Cs4Sn3PbSb4 (P3m1)

This crystal was built from CsSnSb (P3m1) by replacing 25% of the Sn by Pb in an ordered pattern.

Structure relaxed by HSE06 in our DFT code. Relaxed separately: r2SCAN (our DFT code), the machine-learned potential PET-MAD-S 1.6 and PBEsol (our DFT code).

Computing times, on virtual CPUs of a shared AMD EPYC server
Method | k-points | One run
HSE06 (our DFT code) | 4×3×3 | 1.7 min on 4 CPUs
PBEsol (our DFT code) | 4×3×3 | 45 s on 1 CPU
r2SCAN (our DFT code) | 4×3×3 | 92 s on 1 CPU
PET-MAD-S 1.6 | n/a | under 1 s on 1 CPU
One run is the wall time to compute the 12-atom cell from scratch, at fixed geometry with those k-points, plus any analysis of its bands, orbitals and charges, which differs between methods.

Spin-orbit coupling is left out of the properties listed below, though the crystal holds Pb and Sb.

data_Cs4Sn3PbSb4
_symmetry_space_group_name_H-M 'P3m1'
_symmetry_Int_Tables_number 156
_cell_length_a 9.102
_cell_length_b 9.102
_cell_length_c 7.03
_cell_angle_alpha 90
_cell_angle_beta 90
_cell_angle_gamma 120
loop_
_atom_site_label
_atom_site_fract_x
_atom_site_fract_y
_atom_site_fract_z
Pb1 0 0 0.411
Sn1 0.0008 0.5004 0.4176
Sb1 0.1691 0.3381 0.6103
Sb2 0.6667 0.3333 0.6066
Cs1 0.3368 0.1684 0.9946
Cs2 0.3333 0.6667 0.0066

At 0 K, HSE06 finds no imaginary vibration at the zone centre.

Property | HSE06 | r2SCAN | PET-MAD-S 1.6 | PBEsol
Band gap (eV) | 0.49 | 0.44 | n/a | 0.38
Formation energy (eV/atom) | −0.370 | −0.442 | −0.462 | −0.345
Volume per atom (Å³) | 42.03 | 42.13 | 42.10 | 40.26
Bulk modulus (GPa) | n/a | n/a | 20 | 22
Harmonic-mean electron mass (m_e) | n/a | 1.059 | n/a | n/a
Harmonic-mean hole mass (m_e) | n/a | 0.24 | n/a | 0.20
Shear modulus (GPa) | n/a | n/a | 11 | 12
Debye temperature from elasticity (K) | n/a | n/a | 136 | 142

In HSE06 the gap is indirect. r2SCAN-L in the program VASP has no result, as it failed a test of convergence.